Relaxed structures: MgLa

Biaxial strain was applied to MgLa in the (001) plane. Positive strain is tensile. The atoms and the rest of the lattice relaxed, so that the only stress is the imposed one.

MgLa (Pm-3m), relaxed in PBE+D3(BJ) (GPAW):
{"group": "Pm-3m", "cell": {"a": 3.897}, "sites": [["La", "1a", 0, 0, 0], ["Mg", "1b", 0.5, 0.5, 0.5]]}

MgLa (Pm-3m), relaxed in r2SCAN+D3(BJ)-ATM (our DFT code):
{"group": "Pm-3m", "cell": {"a": 3.949}, "sites": [["La", "1a", 0, 0, 0], ["Mg", "1b", 0.5, 0.5, 0.5]]}

MgLa (Pm-3m), -1% biaxial strain in the (001) plane, relaxed in PBE (VASP):
{"group": "P4/mmm", "cell": {"a": 3.922, "c": 4.008}, "sites": [["La", "1a", 0, 0, 0], ["Mg", "1d", 0.5, 0.5, 0.5]]}

MgLa (Pm-3m), -1% biaxial strain in the (001) plane, relaxed in PBE+D3(BJ) (GPAW):
{"group": "P4/mmm", "cell": {"a": 3.859, "c": 3.943}, "sites": [["La", "1a", 0, 0, 0], ["Mg", "1d", 0.5, 0.5, 0.5]]}

MgLa (Pm-3m), -1% biaxial strain in the (001) plane, relaxed in r2SCAN+D3(BJ)-ATM (our DFT code):
{"group": "P4/mmm", "cell": {"a": 3.91, "c": 3.996}, "sites": [["La", "1a", 0, 0, 0], ["Mg", "1d", 0.5, 0.5, 0.5]]}

MgLa (Pm-3m), -2% biaxial strain in the (001) plane, relaxed in PBE (VASP):
{"group": "P4/mmm", "cell": {"a": 3.882, "c": 4.058}, "sites": [["La", "1a", 0, 0, 0], ["Mg", "1d", 0.5, 0.5, 0.5]]}

MgLa (Pm-3m), -2% biaxial strain in the (001) plane, relaxed in PBE+D3(BJ) (GPAW):
{"group": "P4/mmm", "cell": {"a": 3.82, "c": 3.993}, "sites": [["La", "1a", 0, 0, 0], ["Mg", "1d", 0.5, 0.5, 0.5]]}

MgLa (Pm-3m), -2% biaxial strain in the (001) plane, relaxed in r2SCAN+D3(BJ)-ATM (our DFT code):
{"group": "P4/mmm", "cell": {"a": 3.87, "c": 4.045}, "sites": [["La", "1a", 0, 0, 0], ["Mg", "1d", 0.5, 0.5, 0.5]]}

MgLa (Pm-3m), -3% biaxial strain in the (001) plane, relaxed in PBE (VASP):
{"group": "P4/mmm", "cell": {"a": 3.843, "c": 4.112}, "sites": [["La", "1a", 0, 0, 0], ["Mg", "1d", 0.5, 0.5, 0.5]]}

MgLa (Pm-3m), -3% biaxial strain in the (001) plane, relaxed in PBE+D3(BJ) (GPAW):
{"group": "P4/mmm", "cell": {"a": 3.781, "c": 4.047}, "sites": [["La", "1a", 0, 0, 0], ["Mg", "1d", 0.5, 0.5, 0.5]]}

MgLa (Pm-3m), -3% biaxial strain in the (001) plane, relaxed in r2SCAN+D3(BJ)-ATM (our DFT code):
{"group": "P4/mmm", "cell": {"a": 3.831, "c": 4.099}, "sites": [["La", "1a", 0, 0, 0], ["Mg", "1d", 0.5, 0.5, 0.5]]}

MgLa (Pm-3m), -3% biaxial strain in the (001) plane, other dimensions held, relaxed in PBE (VASP):
{"group": "P4/mmm", "cell": {"a": 3.843, "c": 3.961}, "sites": [["La", "1a", 0, 0, 0], ["Mg", "1d", 0.5, 0.5, 0.5]]}

MgLa (Pm-3m), -3% biaxial strain in the (001) plane, other dimensions held, relaxed in PBE+D3(BJ) (GPAW):
{"group": "P4/mmm", "cell": {"a": 3.781, "c": 3.898}, "sites": [["La", "1a", 0, 0, 0], ["Mg", "1d", 0.5, 0.5, 0.5]]}

MgLa (Pm-3m), -3% biaxial strain in the (001) plane, other dimensions held, relaxed in r2SCAN+D3(BJ)-ATM (our DFT code):
{"group": "P4/mmm", "cell": {"a": 3.831, "c": 3.949}, "sites": [["La", "1a", 0, 0, 0], ["Mg", "1d", 0.5, 0.5, 0.5]]}
